Relaxed structures: Ta4PtNi

Films of Ta4PtNi with (101) faces were cut to different thicknesses. Each has the bulk's composition, and bare surfaces. The in-plane lattice was held at the bulk's, and all atoms relaxed.

Ta4PtNi (P4/mcc), relaxed in PBEsol:
{"group": "P4/mcc", "cell": {"a": 6.251, "c": 5.0}, "sites": [["Ni", "2a", 0, 0, 0.25], ["Pt", "2c", 0.5, 0.5, 0.25], ["Ta", "8m", 0.1478, 0.3347, 0]]}

Ta4PtNi (P4/mcc), relaxed in r2SCAN+rVV10:
{"group": "P4/mcc", "cell": {"a": 6.264, "c": 5.014}, "sites": [["Ni", "2a", 0, 0, 0.25], ["Pt", "2c", 0.5, 0.5, 0.25], ["Ta", "8m", 0.1482, 0.3346, 0]]}

The (101) surface of Ta4PtNi (P4/mcc), 3.9 Å film, relaxed in r2SCAN:
12
Lattice="6.2823 0 0 0 8.0462 0 0 0 15.7493" pbc="T T F"
Pt 3.158 1.687 6.731
Ta 5.41 3.219 6.74
Ta 2.055 7.166 6.824
Ni 0.028 5.622 6.881
Ta 5.379 0.053 7.442
Ta 2.119 4.13 7.488
Ta 0.903 1.718 8.307
Ta 4.163 5.687 8.262
Ta 4.227 2.652 8.925
Ni 6.254 4.196 8.868
Pt 3.125 0.084 9.019
Ta 0.872 6.599 9.009

The (101) surface of Ta4PtNi (P4/mcc), 3.9 Å film, relaxed in PBEsol:
12
Lattice="6.2508 0 0 0 8.0046 0 0 0 15.7493" pbc="T T F"
Pt 3.133 1.667 6.735
Ta 5.385 3.179 6.76
Ta 2.076 7.113 6.81
Ni 0.034 5.59 6.879
Ta 5.34 0.054 7.428
Ta 2.109 4.106 7.492
Ta 0.911 1.708 8.321
Ta 4.142 5.661 8.257
Ta 4.175 2.653 8.94
Ni 6.217 4.176 8.87
Pt 3.118 0.096 9.015
Ta 0.866 6.588 8.989

The (101) surface of Ta4PtNi (P4/mcc), 3.9 Å film, relaxed in r2SCAN+rVV10:
12
Lattice="6.2642 0 0 0 8.0235 0 0 0 15.7493" pbc="T T F"
Pt 3.15 1.678 6.731
Ta 5.397 3.206 6.737
Ta 2.051 7.143 6.818
Ni 0.028 5.603 6.879
Ta 5.359 0.053 7.439
Ta 2.113 4.116 7.488
Ta 0.905 1.714 8.31
Ta 4.151 5.674 8.261
Ta 4.213 2.647 8.931
Ni 6.236 4.187 8.87
Pt 3.114 0.089 9.018
Ta 0.867 6.584 9.012

The (101) surface of Ta4PtNi (P4/mcc), 5.9 Å film, relaxed in r2SCAN:
18
Lattice="6.2823 0 0 0 8.0462 0 0 0 17.7013" pbc="T T F"
Pt 3.236 1.737 6.711
Ta 1.867 7.365 6.733
Ta 5.223 3.456 6.78
Ni 0.106 5.652 6.939
Ta 5.404 0.025 7.379
Ta 2.178 4.143 7.387
Ta 0.949 1.697 8.47
Ta 4.165 5.621 8.502
Pt 3.164 0.101 8.851
Ni 0.045 4.124 8.851
Ta 4.165 2.628 9.199
Ta 0.949 6.552 9.232
Ta 5.404 0.178 10.322
Ta 2.178 4.106 10.315
Ni 0.106 2.597 10.762
Ta 5.223 4.793 10.921
Ta 1.867 0.884 10.968
Pt 3.236 6.512 10.99

The (101) surface of Ta4PtNi (P4/mcc), 5.9 Å film, relaxed in PBEsol:
18
Lattice="6.2508 0 0 0 8.0046 0 0 0 17.7013" pbc="T T F"
Pt 3.207 1.719 6.723
Ta 1.86 7.318 6.744
Ta 5.209 3.395 6.796
Ni 0.097 5.614 6.94
Ta 5.379 0.031 7.387
Ta 2.17 4.117 7.397
Ta 0.941 1.692 8.467
Ta 4.147 5.592 8.488
Pt 3.147 0.101 8.851
Ni 0.048 4.103 8.851
Ta 4.147 2.614 9.213
Ta 0.941 6.514 9.234
Ta 5.379 0.17 10.315
Ta 2.17 4.09 10.304
Ni 0.097 2.592 10.762
Ta 5.209 4.812 10.905
Ta 1.86 0.888 10.958
Pt 3.207 6.488 10.978

The (101) surface of Ta4PtNi (P4/mcc), 5.9 Å film, relaxed in r2SCAN+rVV10:
18
Lattice="6.2642 0 0 0 8.0235 0 0 0 17.7013" pbc="T T F"
Pt 3.225 1.728 6.715
Ta 1.869 7.339 6.731
Ta 5.216 3.436 6.778
Ni 0.102 5.635 6.941
Ta 5.386 0.027 7.376
Ta 2.169 4.131 7.387
Ta 0.945 1.693 8.47
Ta 4.152 5.606 8.5
Pt 3.153 0.101 8.851
Ni 0.041 4.113 8.851
Ta 4.152 2.62 9.201
Ta 0.945 6.532 9.231
Ta 5.386 0.175 10.325
Ta 2.169 4.094 10.315
Ni 0.102 2.591 10.76
Ta 5.216 4.79 10.923
Ta 1.869 0.887 10.97
Pt 3.225 6.498 10.986

The (101) surface of Ta4PtNi (P4/mcc), 7.8 Å film, relaxed in r2SCAN:
24
Lattice="6.2823 0 0 0 8.0462 0 0 0 19.6533" pbc="T T F"
Pt 3.213 1.802 6.717
Ta 1.746 7.515 6.666
Ta 5.28 3.461 6.803
Ni 0.089 5.681 6.97
Ta 5.344 0.049 7.373
Ta 2.156 4.132 7.407
Ta 0.923 1.704 8.489
Ta 4.181 5.572 8.585
Pt 3.117 0.044 8.736
Ni 0.019 4.101 8.892
Ta 4.148 2.579 9.231
Ta 0.924 6.531 9.224
Ta 5.358 0.149 10.429
Ta 2.135 4.102 10.422
Ni 6.263 2.58 10.761
Pt 3.165 6.636 10.917
Ta 2.101 1.108 11.068
Ta 5.359 4.976 11.164
Ta 4.127 2.548 12.246
Ta 0.939 6.632 12.28
Ni 6.193 0.999 12.683
Ta 1.003 3.219 12.85
Pt 3.069 4.878 12.936
Ta 4.537 7.211 12.987

The (101) surface of Ta4PtNi (P4/mcc), 7.8 Å film, relaxed in PBEsol:
24
Lattice="6.2508 0 0 0 8.0046 0 0 0 19.6533" pbc="T T F"
Pt 3.185 1.775 6.731
Ta 1.746 7.45 6.681
Ta 5.281 3.385 6.823
Ni 0.074 5.633 6.979
Ta 5.323 0.043 7.379
Ta 2.145 4.106 7.419
Ta 0.922 1.693 8.488
Ta 4.163 5.539 8.579
Pt 3.104 0.051 8.754
Ni 0.019 4.087 8.904
Ta 4.129 2.566 9.234
Ta 0.92 6.498 9.224
Ta 5.331 0.148 10.43
Ta 2.122 4.08 10.42
Ni 6.232 2.559 10.749
Pt 3.147 6.595 10.9
Ta 2.088 1.106 11.074
Ta 5.328 4.953 11.165
Ta 4.106 2.54 12.235
Ta 0.928 6.602 12.274
Ni 6.177 1.012 12.674
Ta 0.969 3.261 12.83
Pt 3.066 4.87 12.923
Ta 4.504 7.2 12.973

The (101) surface of Ta4PtNi (P4/mcc), 7.8 Å film, relaxed in r2SCAN+rVV10:
24
Lattice="6.2642 0 0 0 8.0235 0 0 0 19.6533" pbc="T T F"
Pt 3.204 1.786 6.722
Ta 1.762 7.47 6.67
Ta 5.275 3.436 6.803
Ni 0.087 5.66 6.973
Ta 5.331 0.049 7.371
Ta 2.151 4.117 7.406
Ta 0.925 1.697 8.495
Ta 4.168 5.558 8.579
Pt 3.112 0.05 8.747
Ni 0.019 4.089 8.894
Ta 4.137 2.573 9.234
Ta 0.921 6.513 9.225
Ta 5.343 0.149 10.428
Ta 2.127 4.089 10.419
Ni 6.246 2.572 10.759
Pt 3.152 6.612 10.906
Ta 2.096 1.104 11.074
Ta 5.339 4.964 11.159
Ta 4.113 2.544 12.247
Ta 0.934 6.613 12.283
Ni 6.177 1.001 12.681
Ta 0.989 3.226 12.85
Pt 3.061 4.875 12.931
Ta 4.503 7.215 12.983
